Crystal record: SrPdNi (Imma)

This crystal was derived from SrIrNi (Imma) by replacing Ir by Pd.

We optimised the atoms and lattice with plane-wave r2SCAN in our DFT code, keeping the symmetry. For comparison we relaxed it with the hybrid HSE06 (our DFT code), PBEsol (our DFT code) and the machine-learned potential SevenNet-0.

Computing times, on virtual CPUs of a shared AMD EPYC server
Method | k-points | One run
r2SCAN (our DFT code) | 10×10×10 | 1.8 min on 1 CPU
PBEsol (our DFT code) | 10×10×10 | 63 s on 1 CPU
SCAN (VASP) | 10×10×10 | not given
HISS (our DFT code) | 8×8×8 | 49 s on 8 CPUs
HSE06 (our DFT code) | 8×8×8 | 55 s on 8 CPUs
SevenNet-0 | n/a | under 1 s on 1 CPU
One run is the wall time to compute the 6-atom cell from scratch, at fixed geometry with those k-points, plus any analysis of its bands, orbitals and charges, which differs between methods.

The properties listed below are for a state with no moment on Ni. HSE06 tends to make a metal's bands too wide and its moments too large, so a GGA is often nearer to measurement. The density of states is a broadened average over interpolated bands, and can be 20% or more from the value at the Fermi level itself.

The crystal is orthorhombic (Imma). Its primitive cell in extended XYZ format, in Å:
6
Lattice="-2.7959 2.6149 3.781 2.7959 -2.6149 3.781 2.7959 2.6149 -3.781" pbc="T T T"
Ni 0 2.615 0
Ni 0 0 0
Sr 2.796 1.307 0.979
Sr 0 1.307 2.802
Pd 1.398 -1.307 1.89
Pd 1.398 1.307 -1.89

Property | r2SCAN | HSE06 | PBEsol | SevenNet-0
Formation energy (eV/atom) | −0.290 | −0.326 | −0.306 | −0.297
Volume per atom (Å³) | 18.43 | 18.61 | 17.88 | 19.02
Bulk modulus (GPa) | n/a | n/a | 93 | 68
Density of states at E_F (states/eV per atom) | 0.62 | 0.29 | 0.69 | n/a
Shear modulus (GPa) | n/a | n/a | 37 | 22
Debye temperature from elasticity (K) | n/a | n/a | 279 | 219
Highest phonon at Γ (cm⁻¹) | 196 | 195 | 211 | 183

It has no band gap in r2SCAN. It has none in HISS or HSE06 either.

At 0 K, r2SCAN finds no imaginary vibration at the zone centre.